Relaxed structures: Sc3O

One point defect at a time was put into Sc3O: Sc vacancy; C interstitial. The perfect cell has 24 atoms. Its lattice was held, and the atoms relaxed.

A neutral Sc vacancy in Sc3O (P63/mcm), 24-atom cell, relaxed in r2SCAN:
23
Lattice="5.6417 0 5.3181 -2.8208 4.8858 5.3181 -2.8208 -4.8858 5.3181" pbc="T T T"
O -0.155 0 2.73
Sc -1.932 -3.376 3.95
Sc 3.811 0 3.947
Sc -1.932 3.376 3.95
Sc 0.895 -1.502 4.009
Sc 0.895 1.502 4.009
Sc -1.826 0 4.076
O 5.495 0 5.237
O 0.004 0 5.35
Sc -0.832 -1.551 6.648
Sc 1.81 0 6.627
Sc -0.832 1.551 6.648
O 0.021 0 7.983
Sc 0.909 -1.529 9.327
Sc -1.797 0 9.256
Sc 0.909 1.529 9.327
O -0.062 0 10.645
Sc 2.012 -3.403 11.962
Sc -0.826 -1.611 11.965
Sc 1.806 0 12.006
Sc -0.826 1.611 11.965
Sc 2.012 3.403 11.962
O -0.069 0 13.249

A neutral Sc vacancy in Sc3O (P63/mcm), 24-atom cell, relaxed in PBEsol:
23
Lattice="5.5784 0 5.2536 -2.7892 4.831 5.2536 -2.7892 -4.831 5.2536" pbc="T T T"
O -0.15 0 2.695
Sc -1.908 -3.329 3.907
Sc 3.756 0 3.885
Sc -1.908 3.329 3.907
Sc 0.887 -1.494 3.956
Sc -1.816 0 4.025
Sc 0.887 1.494 3.956
O 5.44 0 5.171
O 0.005 0 5.285
Sc 1.793 0 6.55
Sc -0.833 -1.541 6.569
Sc -0.833 1.541 6.569
O 0.017 0 7.888
Sc 0.902 -1.522 9.214
Sc -1.778 0 9.161
Sc 0.902 1.522 9.214
O -0.047 0 10.52
Sc 1.99 -3.359 11.813
Sc -0.825 -1.597 11.82
Sc -0.825 1.597 11.82
Sc 1.99 3.359 11.813
Sc 1.789 0 11.856
O -0.051 0 13.091

A neutral C interstitial in Sc3O (P63/mcm), 24-atom cell, relaxed in r2SCAN:
{"group": "R32", "cell": {"a": 9.772, "c": 15.954}, "sites": [["C", "3a", 0, 0, 0], ["O", "9d", 0, 0.6683, 0], ["O", "9e", 0, 0.6637, 0.5], ["Sc", "18f", 0.1024, 0.882, 0.9185], ["Sc", "18f", 0.1039, 0.8745, 0.2518], ["Sc", "18f", 0.1053, 0.8784, 0.5812]]}

A neutral C interstitial in Sc3O (P63/mcm), 24-atom cell, relaxed in PBEsol:
{"group": "R32", "cell": {"a": 9.662, "c": 15.761}, "sites": [["C", "3a", 0, 0, 0], ["O", "9d", 0, 0.6684, 0], ["O", "9e", 0, 0.6638, 0.5], ["Sc", "18f", 0.1033, 0.8826, 0.9184], ["Sc", "18f", 0.1044, 0.876, 0.2519], ["Sc", "18f", 0.1061, 0.5604, 0.2482]]}
